Relaxed structures: FeNi5Ga2

Films of FeNi5Ga2 with (100) faces were cut to different thicknesses. Each has the bulk's composition, and bare surfaces. Indices refer to the conventional cell of the ordered crystal (I4/mmm). On the tetragonal axes of the simpler crystal in which Fe and Ni aren't told apart, (100) is of the type {110}. The in-plane lattice was held at the bulk's, and all atoms relaxed.

FeNi5Ga2 (I4/mmm), spin-polarized, relaxed in PBEsol:
{"group": "I4/mmm", "cell": {"a": 3.675, "c": 13.292}, "sites": [["Fe", "2a", 0, 0, 0], ["Ga", "4e", 0, 0, 0.2515], ["Ni", "2b", 0, 0, 0.5], ["Ni", "8g", 0, 0.5, 0.1232]]}

FeNi5Ga2 (I4/mmm), spin-polarized, relaxed in r2SCAN:
{"group": "I4/mmm", "cell": {"a": 3.699, "c": 13.306}, "sites": [["Fe", "2a", 0, 0, 0], ["Ga", "4e", 0, 0, 0.2515], ["Ni", "2b", 0, 0, 0.5], ["Ni", "8g", 0, 0.5, 0.1238]]}

The (100) surface of FeNi5Ga2 (I4/mmm), 3.7 Å film, spin-polarized, relaxed in PBEsol:
16
Lattice="13.2916 0 0 0 3.6751 0 0 0 14.8375" pbc="T T F"
Ga 3.353 1.838 6.179
Ga 9.939 1.838 6.179
Ni 1.818 0 6.594
Ni 11.474 0 6.594
Ni 4.806 0 6.677
Ni 8.486 0 6.677
Ni 0 1.838 6.681
Fe 6.646 1.838 6.712
Fe 0 0 8.126
Ni 6.646 0 8.156
Ni 1.84 1.838 8.161
Ni 4.828 1.838 8.243
Ni 8.464 1.838 8.243
Ni 11.451 1.838 8.161
Ga 3.293 0 8.658
Ga 9.999 0 8.658

The (100) surface of FeNi5Ga2 (I4/mmm), 3.7 Å film, spin-polarized, relaxed in r2SCAN:
16
Lattice="13.2984 0 0 0 3.7001 0 0 0 14.8375" pbc="T T F"
Ga 3.362 1.85 6.164
Ga 9.937 1.85 6.164
Ni 1.837 0 6.581
Ni 11.461 0 6.581
Ni 4.781 0 6.683
Ni 8.517 0 6.683
Ni 0 1.85 6.704
Fe 6.649 1.85 6.708
Fe 0 0 8.129
Ni 6.649 0 8.133
Ni 1.868 1.85 8.155
Ni 11.431 1.85 8.155
Ni 4.812 1.85 8.257
Ni 8.486 1.85 8.257
Ga 3.287 0 8.674
Ga 10.011 0 8.674

The (100) surface of FeNi5Ga2 (I4/mmm), 5.5 Å film, spin-polarized, relaxed in PBEsol:
24
Lattice="13.2916 0 0 0 3.6751 0 0 0 16.675" pbc="T T F"
Ga 3.332 1.838 6.203
Ga 9.959 1.838 6.203
Ni 1.74 0 6.615
Ni 4.94 0 6.596
Ni 8.352 0 6.596
Ni 11.552 0 6.615
Fe 6.646 1.838 6.614
Ni 0 1.838 6.692
Fe 0 0 8.337
Ga 3.345 0 8.337
Ni 6.646 0 8.337
Ga 9.946 0 8.337
Ni 1.729 1.838 8.337
Ni 4.979 1.838 8.337
Ni 8.312 1.838 8.337
Ni 11.563 1.838 8.337
Ni 0 1.838 9.983
Ni 1.74 0 10.06
Ni 4.94 0 10.079
Ni 8.352 0 10.079
Ni 11.552 0 10.06
Fe 6.646 1.838 10.061
Ga 3.332 1.838 10.472
Ga 9.959 1.838 10.472

The (100) surface of FeNi5Ga2 (I4/mmm), 5.5 Å film, spin-polarized, relaxed in r2SCAN:
24
Lattice="13.2984 0 0 0 3.7001 0 0 0 16.675" pbc="T T F"
Ga 3.353 1.85 6.194
Ga 9.945 1.85 6.194
Ni 1.769 0 6.602
Ni 4.938 0 6.59
Ni 8.36 0 6.59
Ni 11.53 0 6.602
Fe 6.649 1.85 6.562
Ni 0 1.85 6.691
Fe 0 0 8.337
Ga 3.354 0 8.337
Ni 6.649 0 8.337
Ga 9.944 0 8.337
Ni 1.738 1.85 8.337
Ni 4.981 1.85 8.337
Ni 8.318 1.85 8.337
Ni 11.561 1.85 8.337
Ni 0 1.85 9.984
Ni 1.769 0 10.073
Ni 4.938 0 10.085
Ni 8.36 0 10.085
Ni 11.53 0 10.073
Fe 6.649 1.85 10.113
Ga 3.353 1.85 10.48
Ga 9.945 1.85 10.48

The (100) surface of FeNi5Ga2 (I4/mmm), 7.3 Å film, spin-polarized, relaxed in PBEsol:
32
Lattice="13.2916 0 0 0 3.6751 0 0 0 18.5125" pbc="T T F"
Ga 3.358 1.838 6.178
Ga 9.934 1.838 6.178
Ni 1.779 0 6.591
Ni 4.936 0 6.61
Ni 8.356 0 6.61
Ni 11.513 0 6.591
Ni 0 1.838 6.62
Fe 6.646 1.838 6.652
Fe 0 0 8.235
Ga 3.349 0 8.328
Ni 6.646 0 8.322
Ga 9.943 0 8.328
Ni 1.677 1.838 8.322
Ni 11.615 1.838 8.322
Ni 5.004 1.838 8.38
Ni 8.287 1.838 8.38
Ni 1.642 0 10.132
Ni 11.65 0 10.132
Ni 4.969 0 10.19
Ni 8.323 0 10.19
Ni 0 1.838 10.19
Ga 3.297 1.838 10.185
Ga 9.994 1.838 10.185
Fe 6.646 1.838 10.277
Fe 0 0 11.86
Ni 6.646 0 11.892
Ni 1.71 1.838 11.902
Ni 4.867 1.838 11.922
Ni 8.425 1.838 11.922
Ni 11.582 1.838 11.902
Ga 3.288 0 12.335
Ga 10.003 0 12.335

The (100) surface of FeNi5Ga2 (I4/mmm), 7.3 Å film, spin-polarized, relaxed in r2SCAN:
32
Lattice="13.2984 0 0 0 3.7001 0 0 0 18.5125" pbc="T T F"
Ga 3.38 1.85 6.154
Ga 9.918 1.85 6.154
Ni 1.821 0 6.563
Ni 4.912 0 6.604
Ni 8.386 0 6.604
Ni 11.478 0 6.563
Ni 0 1.85 6.586
Fe 6.649 1.85 6.607
Fe 0 0 8.222
Ga 3.351 0 8.334
Ni 6.649 0 8.306
Ga 9.948 0 8.334
Ni 1.679 1.85 8.31
Ni 11.62 1.85 8.31
Ni 5.009 1.85 8.386
Ni 8.29 1.85 8.386
Ni 1.641 0 10.126
Ni 11.658 0 10.126
Ni 4.97 0 10.203
Ni 8.328 0 10.203
Ni 0 1.85 10.206
Ga 3.299 1.85 10.178
Ga 10 1.85 10.178
Fe 6.649 1.85 10.29
Fe 0 0 11.905
Ni 6.649 0 11.926
Ni 1.737 1.85 11.909
Ni 4.829 1.85 11.95
Ni 8.47 1.85 11.95
Ni 11.561 1.85 11.909
Ga 3.269 0 12.358
Ga 10.029 0 12.358

The (100) surface of FeNi5Ga2 (I4/mmm), 9.2 Å film, spin-polarized, relaxed in PBEsol:
40
Lattice="13.2916 0 0 0 3.6751 0 0 0 20.35" pbc="T T F"
Ga 3.329 1.838 6.171
Ga 9.962 1.838 6.171
Ni 1.762 0 6.594
Ni 4.913 0 6.599
Ni 8.378 0 6.599
Ni 11.53 0 6.594
Ni 0 1.838 6.638
Fe 6.646 1.838 6.621
Fe 0 0 8.275
Ga 3.33 0 8.325
Ni 6.646 0 8.289
Ga 9.961 0 8.325
Ni 1.671 1.838 8.339
Ni 11.62 1.838 8.339
Ni 4.994 1.838 8.362
Ni 8.297 1.838 8.362
Ni 1.626 0 10.175
Ni 5.019 0 10.175
Ni 8.273 0 10.175
Ni 11.666 0 10.175
Ni 0 1.838 10.175
Ga 3.286 1.838 10.175
Fe 6.646 1.838 10.175
Ga 10.006 1.838 10.175
Ga 3.33 0 12.025
Ga 9.961 0 12.025
Ni 1.671 1.838 12.011
Ni 4.994 1.838 11.988
Ni 8.297 1.838 11.988
Ni 11.62 1.838 12.011
Fe 0 0 12.075
Ni 6.646 0 12.061
Ni 0 1.838 13.712
Fe 6.646 1.838 13.729
Ni 1.762 0 13.756
Ni 4.913 0 13.751
Ni 8.378 0 13.751
Ni 11.53 0 13.756
Ga 3.329 1.838 14.179
Ga 9.962 1.838 14.179

The (100) surface of FeNi5Ga2 (I4/mmm), 9.2 Å film, spin-polarized, relaxed in r2SCAN:
40
Lattice="13.2984 0 0 0 3.7001 0 0 0 20.35" pbc="T T F"
Ga 3.339 1.85 6.154
Ga 9.959 1.85 6.154
Ni 1.792 0 6.573
Ni 4.886 0 6.576
Ni 8.413 0 6.576
Ni 11.507 0 6.573
Ni 0 1.85 6.611
Fe 6.649 1.85 6.571
Fe 0 0 8.245
Ni 6.649 0 8.242
Ga 3.34 0 8.335
Ga 9.959 0 8.335
Ni 1.675 1.85 8.339
Ni 4.994 1.85 8.34
Ni 8.304 1.85 8.34
Ni 11.623 1.85 8.339
Ni 1.619 0 10.175
Ni 5.041 0 10.175
Ni 8.257 0 10.175
Ni 11.679 0 10.175
Ni 0 1.85 10.175
Ga 3.31 1.85 10.175
Fe 6.649 1.85 10.175
Ga 9.988 1.85 10.175
Ga 3.34 0 12.015
Ga 9.959 0 12.015
Ni 1.675 1.85 12.011
Ni 4.994 1.85 12.01
Ni 8.304 1.85 12.01
Ni 11.623 1.85 12.011
Fe 0 0 12.105
Ni 6.649 0 12.108
Ni 0 1.85 13.739
Ni 1.792 0 13.777
Ni 4.886 0 13.774
Ni 8.413 0 13.774
Ni 11.507 0 13.777
Fe 6.649 1.85 13.779
Ga 3.339 1.85 14.196
Ga 9.959 1.85 14.196
